Orthorhombic AgCuF3 from first principles

The starting structure is Materials Project mp-1188802.

Our DFT code relaxed the cell in PBEsol, with our DFT code's soft PAW datasets, plane waves to 420 eV, Gaussian smearing of 0.02 eV. That geometry also served for the hybrid HSE06 (our DFT code).

Computing times, on virtual CPUs of a shared AMD EPYC server
Method | k-points | One run
PBEsol (our DFT code) | 4×4×3 | 59 s on 2 CPUs
HISS (our DFT code) | 2×2×2 | 4.3 min on 2 CPUs
HSE06 (our DFT code) | 2×2×2 | 2.5 min on 2 CPUs
PBEsol+DMFT (w2dynamics) | 6×6×4 | not given
One run is the wall time to compute the 20-atom cell from scratch, at fixed geometry with those k-points, plus any analysis of its bands, orbitals and charges, which differs between methods. DMFT's k-points and times are for primitive cells, which can have fewer atoms, and one run covers its bands and all the iterations of its loop.

Bulk AgCuF3 was computed with parallel spins. At its relaxed geometry under PBEsol, the lower of two antiparallel starts ends within 15 meV per magnetic atom, so the true order is left open.

The crystal is orthorhombic (Pnma). Its primitive cell in fractional coordinates:
a, b, c = 5.542, 5.523, 7.886 Å; α, β, γ = 90°, 90°, 90°
F 0.0137 0.9239 0.75
F 0.9863 0.0761 0.25
F 0.2108 0.29 0.9606
F 0.7892 0.71 0.0394
F 0.2108 0.29 0.5394
F 0.7892 0.71 0.4606
F 0.2892 0.79 0.4606
F 0.7108 0.21 0.5394
F 0.2892 0.79 0.0394
F 0.7108 0.21 0.9606
F 0.4863 0.4239 0.25
F 0.5137 0.5761 0.75
Cu 0 0 0
Cu 0 0 0.5
Cu 0.5 0.5 0
Cu 0.5 0.5 0.5
Ag 0.035 0.5079 0.25
Ag 0.965 0.4921 0.75
Ag 0.465 0.0079 0.75
Ag 0.535 0.9921 0.25

At 0 K, PBEsol finds no imaginary vibration at the zone centre.

Property | PBEsol | HSE06
Band gap (eV) | 0.00 | 2.88
Formation energy (eV/atom) | −1.230 | n/a
Spin moment per atom (μB) | 0.20 | 0.20
Volume per atom (Å³) | 12.07 | n/a

It has no band gap in PBEsol. In GPAW, PBEsol converged to another spin state. The hybrid HISS in our DFT code disagrees on the band gap, giving 4.29 eV. Local-orbital WC in the program SIESTA disagrees on the spin moment per atom, giving 0.02 μB. r2SCAN in our DFT code has no result, as its relaxation didn't settle in 14 steps. Dynamical mean-field theory (PBEsol+DMFT in w2dynamics; U = 9.4 eV and J = 0.98 eV on Cu d; a static U of 12 eV on F p) describes the paramagnet at 600 K. Such results depend on U and J, and a gap is typically 0.6 eV off. The paramagnet is an insulator, whose gap is set by a wide band with few states. It has a gap of about 2.7 eV and unscreened d moments of up to 1.0 μB.